YAuAl2 (Cmcm)

YAuAl2 was derived from YPdAl2 (Cmcm) by replacing Pd by Au.

r2SCAN: meta-GGA DFT (our DFT code), gave the structure
PBEsol: plane-wave DFT (our DFT code), relaxed for itself
SevenNet-l3i5: machine-learned potential, relaxed for itself

Computing times, on virtual CPUs of a shared AMD EPYC server
Method | k-points | One run
r2SCAN (our DFT code) | 10×10×6 | 80 s on 1 CPU
PBEsol (our DFT code) | 10×10×6 | 43 s on 1 CPU
SCAN+rVV10 (VASP) | 10×10×6 | not given
r2SCAN+SOC (our DFT code) | 10×10×6 | 96 s on 2 CPUs
HSE06 (our DFT code) | 8×8×5 | 43 s on 6 CPUs
SevenNet-l3i5 | n/a | under 1 s on 1 CPU
One run is the wall time to compute the 8-atom cell from scratch, at fixed geometry with those k-points, plus any analysis of its bands, orbitals and charges, which differs between methods.

The resistivity is only the part that phonons cause in a perfect, ordered crystal, by the Boltzmann equation with harmonic phonons and no thermal expansion. In tests, half of 74 compounds measured 1.1 to 2 times r2SCAN's value, or 1.2 to 2.1 times PBEsol's, in part from their defects. A quarter measured more, carbides often several times as much, and a few about a third less than was computed. Spin-orbit coupling is left out, and can matter with Au: in tests with Ta, W, Re, Ir and Pt, leaving it out put the resistivity 4 to 36% low. The mean over directions is the inverse of the mean conductivity, and is near a polycrystal's value.

The crystal is orthorhombic (Cmcm). Its primitive cell in extended XYZ format, in Å:
8
Lattice="2.2046 -5.1504 0 2.2046 5.1504 0 0 0 6.8044" pbc="T T T"
Al 2.205 -1.333 0.359
Al 2.205 1.333 6.445
Al 2.205 1.333 3.762
Al 2.205 -1.333 3.043
Y 2.205 -4.353 1.701
Y 2.205 4.353 5.103
Au 2.205 2.992 1.701
Au 2.205 -2.992 5.103

Formation energy (eV/atom): r2SCAN gives −0.741, PBEsol gives −0.716, SevenNet-l3i5 gives −0.686
Volume per atom (Å³): r2SCAN gives 19.32, PBEsol gives 18.97, SevenNet-l3i5 gives 19.69
Resistivity from phonons at 300 K (mean over directions), in μΩ cm: r2SCAN gives 21.2, PBEsol gives 21.1
Bulk modulus (GPa): PBEsol gives 105, SevenNet-l3i5 gives 95

It has no band gap in r2SCAN. It has none in HSE06 either.

At 0 K, r2SCAN finds no imaginary vibration in a supercell of 144 atoms.